Relaxed structures: Ba2SnO4

In Ba2SnO4, every Sn atom was replaced by Ge, Zr or Hf. Each began in the structure of Ba2SnO4, and the atoms and the lattice relaxed within its symmetry.

Ba2SnO4 (I4/mmm), relaxed in r2SCAN+D3(BJ)-ATM:
{"group": "I4/mmm", "cell": {"a": 4.147, "c": 13.285}, "sites": [["Ba", "4e", 0, 0, 0.3536], ["O", "4c", 0, 0.5, 0], ["O", "4e", 0, 0, 0.1555], ["Sn", "2a", 0, 0, 0]]}

Ba2GeO4 (I4/mmm), relaxed in r2SCAN:
{"group": "I4/mmm", "cell": {"a": 3.993, "c": 13.047}, "sites": [["Ba", "4e", 0, 0, 0.3564], ["Ge", "2a", 0, 0, 0], ["O", "4c", 0, 0.5, 0], ["O", "4e", 0, 0, 0.1432]]}

Ba2GeO4 (I4/mmm), relaxed in PBEsol:
{"group": "I4/mmm", "cell": {"a": 3.978, "c": 12.918}, "sites": [["Ba", "4e", 0, 0, 0.3563], ["Ge", "2a", 0, 0, 0], ["O", "4c", 0, 0.5, 0], ["O", "4e", 0, 0, 0.1453]]}

Ba2GeO4 (I4/mmm), relaxed in r2SCAN+D3(BJ)-ATM:
{"group": "I4/mmm", "cell": {"a": 3.98, "c": 13.01}, "sites": [["Ba", "4e", 0, 0, 0.356], ["Ge", "2a", 0, 0, 0], ["O", "4c", 0, 0.5, 0], ["O", "4e", 0, 0, 0.1435]]}

Ba2ZrO4 (I4/mmm), relaxed in r2SCAN+D3(BJ)-ATM:
{"group": "I4/mmm", "cell": {"a": 4.186, "c": 13.441}, "sites": [["Ba", "4e", 0, 0, 0.3525], ["O", "4c", 0, 0.5, 0], ["O", "4e", 0, 0, 0.1575], ["Zr", "2a", 0, 0, 0]]}

Ba2HfO4 (I4/mmm), relaxed in r2SCAN+D3(BJ)-ATM:
{"group": "I4/mmm", "cell": {"a": 4.157, "c": 13.448}, "sites": [["Ba", "4e", 0, 0, 0.3522], ["Hf", "2a", 0, 0, 0], ["O", "4c", 0, 0.5, 0], ["O", "4e", 0, 0, 0.1563]]}

Ba2GeO4 (I4/mmm), held on the lattice of Ba2SnO4, relaxed in r2SCAN:
{"group": "I4/mmm", "cell": {"a": 4.159, "c": 13.314}, "sites": [["Ba", "4e", 0, 0, 0.3621], ["Ge", "2a", 0, 0, 0], ["O", "4c", 0, 0.5, 0], ["O", "4e", 0, 0, 0.139]]}

Ba2GeO4 (I4/mmm), held on the lattice of Ba2SnO4, relaxed in PBEsol:
{"group": "I4/mmm", "cell": {"a": 4.151, "c": 13.161}, "sites": [["Ba", "4e", 0, 0, 0.3617], ["Ge", "2a", 0, 0, 0], ["O", "4c", 0, 0.5, 0], ["O", "4e", 0, 0, 0.1414]]}

Ba2GeO4 (I4/mmm), held on the lattice of Ba2SnO4, relaxed in r2SCAN+D3(BJ)-ATM:
{"group": "I4/mmm", "cell": {"a": 4.147, "c": 13.285}, "sites": [["Ba", "4e", 0, 0, 0.3615], ["Ge", "2a", 0, 0, 0], ["O", "4c", 0, 0.5, 0], ["O", "4e", 0, 0, 0.1395]]}
